V2NiSi2 (Immm)

This crystal was derived from Nb2NiSi2 (Immm) by replacing Nb by V.

Method
Structure relaxed by r2SCAN in our DFT code. Relaxed separately: the hybrid HSE06 (our DFT code) and PBEsol (our DFT code).

Computing times, on virtual CPUs of a shared AMD EPYC server
Method | k-points | One run
r2SCAN (our DFT code) | 13×13×13 | 88 s on 1 CPU
PBEsol (our DFT code) | 13×13×13 | 54 s on 1 CPU
r2SCAN+rVV10 (our DFT code) | 13×13×13 | 68 s on 1 CPU
HSE06 (our DFT code) | 11×11×11 | 2.1 min on 8 CPUs
RPA@r2SCAN (VASP) | n/a | not given
One run is the wall time to compute the 5-atom cell from scratch, at fixed geometry with those k-points, plus any analysis of its bands, orbitals and charges, which differs between methods. The RPA's time for a cell covers about twenty starts of its program, on the primitive cell and several k-meshes, which count as one run.

The properties listed below are for a state with no moment on Ni. HSE06 tends to make a metal's bands too wide and its moments too large, so a GGA is often nearer to measurement. The density of states is a broadened average over interpolated bands, and can be 20% or more from the value at the Fermi level itself.

Structure
The crystal is orthorhombic (Immm). Its primitive cell in extended XYZ format, in Å:
5
Lattice="-1.7843 2.4468 3.571 1.7843 -2.4468 3.571 1.7843 2.4468 -3.571" pbc="T T T"
Si 0 1.297 0
Si 0 3.597 0
Ni 1.784 0 0
V 0 0 2.175
V 0 0 4.967

Properties
Property | Method and value
Formation energy (eV/atom) | r2SCAN gives −0.531, HSE06 gives −0.566, PBEsol gives −0.569
Volume per atom (Å³) | r2SCAN gives 12.47, HSE06 gives 12.33, PBEsol gives 12.38
Bulk modulus (GPa) | PBEsol gives 204
Density of states at E_F (states/eV per atom) | r2SCAN gives 0.45, HSE06 gives 0.27, PBEsol gives 0.52
Shear modulus (GPa) | PBEsol gives 117
Debye temperature from elasticity (K) | PBEsol gives 640

It has no band gap in r2SCAN, and the states at the Fermi level are mainly V d. It has none in HSE06 either. The machine-learned potential SevenNet-0 disagrees on the shear modulus, giving 72 GPa.

Stability
At 0 K, r2SCAN finds no imaginary vibration at the zone centre. The RPA's numerical error is about 5 meV per atom in a crystal with a clear gap and 15 in one without, or at times three times that, so it doesn't resolve smaller differences. Its formation energies count from magnetic elements whose own energies can be 0.1 to 0.2 eV per atom off. In RPA@r2SCAN (VASP), at the r2SCAN geometry, this crystal's formation energy from the elements is −0.456 eV/atom.